Relaxed structures: Ba2TiPbO6

Biaxial strain was applied to Ba2TiPbO6 in the (001) plane. Positive strain is tensile. Indices refer to the conventional cell of the ordered crystal (Amm2). The atoms and the rest of the lattice relaxed, so that the only stress is the imposed one.

Ba2TiPbO6 (Amm2), unstable to distortion according to a learned potential, relaxed in r2SCAN (VASP):
{"group": "Amm2", "cell": {"a": 8.176, "b": 5.951, "c": 6.009}, "sites": [["Ba", "4c", 0.2597, 0, 0.9931], ["O", "4c", 0.2672, 0, 0.523], ["O", "4d", 0, 0.2495, 0.2557], ["O", "4e", 0.5, 0.2361, 0.2706], ["Pb", "2a", 0, 0, 0.5045], ["Ti", "2b", 0.5, 0, 0.4686]]}

Ba2TiPbO6 (Amm2), unstable to distortion according to a learned potential, relaxed in PBE (Quantum ESPRESSO):
{"group": "Amm2", "cell": {"a": 8.205, "b": 6.036, "c": 6.123}, "sites": [["Ba", "4c", 0.2594, 0, 0.9883], ["O", "4c", 0.2683, 0, 0.5279], ["O", "4d", 0, 0.2495, 0.7569], ["O", "4e", 0.5, 0.2331, 0.2728], ["Pb", "2a", 0, 0, 0.5038], ["Ti", "2b", 0.5, 0, 0.4624]]}

Ba2TiPbO6 (Amm2), -0.75% biaxial strain in the (001) plane, relaxed in r2SCAN (VASP):
{"group": "Amm2", "cell": {"a": 8.115, "b": 5.906, "c": 6.041}, "sites": [["Ba", "4c", 0.2594, 0, 0.9925], ["O", "4c", 0.2671, 0, 0.5241], ["O", "4d", 0, 0.2495, 0.2557], ["O", "4e", 0.5, 0.2368, 0.2703], ["Pb", "2a", 0, 0, 0.5045], ["Ti", "2b", 0.5, 0, 0.4679]]}

Ba2TiPbO6 (Amm2), -0.75% biaxial strain in the (001) plane, relaxed in PBE (Quantum ESPRESSO):
{"group": "Amm2", "cell": {"a": 8.143, "b": 5.99, "c": 6.157}, "sites": [["Ba", "4c", 0.259, 0, 0.9877], ["O", "4c", 0.2681, 0, 0.529], ["O", "4d", 0, 0.2497, 0.7567], ["O", "4e", 0.5, 0.234, 0.2727], ["Pb", "2a", 0, 0, 0.5037], ["Ti", "2b", 0.5, 0, 0.4619]]}

Ba2TiPbO6 (Amm2), +0.75% biaxial strain in the (001) plane, relaxed in r2SCAN (VASP):
{"group": "Amm2", "cell": {"a": 8.238, "b": 5.995, "c": 5.976}, "sites": [["Ba", "4c", 0.2601, 0, 0.9936], ["O", "4c", 0.2674, 0, 0.522], ["O", "4d", 0, 0.2497, 0.2558], ["O", "4e", 0.5, 0.2352, 0.2707], ["Pb", "2a", 0, 0, 0.5047], ["Ti", "2b", 0.5, 0, 0.4689]]}

Ba2TiPbO6 (Amm2), +0.75% biaxial strain in the (001) plane, relaxed in PBE (Quantum ESPRESSO):
{"group": "Amm2", "cell": {"a": 8.266, "b": 6.081, "c": 6.091}, "sites": [["Ba", "4c", 0.2597, 0, 0.9888], ["O", "4c", 0.2685, 0, 0.5268], ["O", "4d", 0, 0.2492, 0.7572], ["O", "4e", 0.5, 0.2321, 0.2728], ["Pb", "2a", 0, 0, 0.5039], ["Ti", "2b", 0.5, 0, 0.4628]]}

Ba2TiPbO6 (Amm2), +1.5% biaxial strain in the (001) plane, relaxed in r2SCAN (VASP):
{"group": "Amm2", "cell": {"a": 8.299, "b": 6.04, "c": 5.947}, "sites": [["Ba", "4c", 0.2604, 0, 0.994], ["O", "4c", 0.2677, 0, 0.5212], ["O", "4d", 0, 0.2497, 0.2559], ["O", "4e", 0.5, 0.2343, 0.2708], ["Pb", "2a", 0, 0, 0.5048], ["Ti", "2b", 0.5, 0, 0.4691]]}

Ba2TiPbO6 (Amm2), +1.5% biaxial strain in the (001) plane, relaxed in PBE (Quantum ESPRESSO):
{"group": "Amm2", "cell": {"a": 8.328, "b": 6.126, "c": 6.061}, "sites": [["Ba", "4c", 0.2601, 0, 0.9893], ["O", "4c", 0.2688, 0, 0.5259], ["O", "4d", 0, 0.2489, 0.7575], ["O", "4e", 0.5, 0.2311, 0.2727], ["Pb", "2a", 0, 0, 0.504], ["Ti", "2b", 0.5, 0, 0.463]]}

Ba2TiPbO6 (Amm2), +1.5% biaxial strain in the (001) plane, other dimensions held, relaxed in r2SCAN (VASP):
{"group": "Amm2", "cell": {"a": 8.299, "b": 6.04, "c": 6.008}, "sites": [["Ba", "4c", 0.2603, 0, 0.9919], ["O", "4c", 0.2678, 0, 0.5224], ["O", "4d", 0, 0.2493, 0.757], ["O", "4e", 0.5, 0.2338, 0.2718], ["Pb", "2a", 0, 0, 0.5045], ["Ti", "2b", 0.5, 0, 0.4671]]}

Ba2TiPbO6 (Amm2), +1.5% biaxial strain in the (001) plane, other dimensions held, relaxed in PBE (Quantum ESPRESSO):
{"group": "Amm2", "cell": {"a": 8.328, "b": 6.126, "c": 6.123}, "sites": [["Ba", "4c", 0.2599, 0, 0.9867], ["O", "4c", 0.269, 0, 0.5272], ["O", "4d", 0, 0.248, 0.7585], ["O", "4e", 0.5, 0.2308, 0.2739], ["Pb", "2a", 0, 0, 0.5036], ["Ti", "2b", 0.5, 0, 0.4615]]}
